Trigonal Co3SeSn2O from first principles

This crystal was built from Co3SeSn2S (R3m; itself made from Co3Sn2S2 by substitution) by replacing S by O.

The geometry is from PBEsol (VASP, 520 eV cutoff) under symmetry constraints.

Computing times, on virtual CPUs of a shared server
Method | k-points | One run
PBEsol (VASP) | 8×8×8 | 2.9 min on 8 CPUs
One run is the wall time to compute the 7-atom cell from scratch, at fixed geometry with those k-points, plus any analysis of its bands, orbitals and charges, which differs between methods.

A machine-learned potential finds that this structure, once disturbed, distorts and gains at least 38 meV per atom. The density of states is a broadened average over interpolated bands, and can be 20% or more from the value at the Fermi level itself. The spins were started parallel, and another order may lie lower.

The crystal is trigonal (R3m). Its primitive cell in fractional coordinates:
a, b, c = 5.205, 5.205, 5.205 Å; α, β, γ = 61.07°, 61.07°, 61.07°
O 0.7286 0.7286 0.7286
Co 0.5122 0.9826 0.9826
Co 0.9826 0.5122 0.9826
Co 0.9826 0.9826 0.5122
Se 0.2843 0.2843 0.2843
Sn 0.5112 0.5112 0.5112
Sn 0.9984 0.9984 0.9984

Method | Formation energy (eV/atom) | Spin moment per atom (μB) | Volume per atom (Å³) | Density of states at E_F (states/eV per atom)
PBEsol | −0.426 | 0.14 | 14.59 | 0.46

It has no band gap in PBEsol, and the states at the Fermi level are mainly Co d.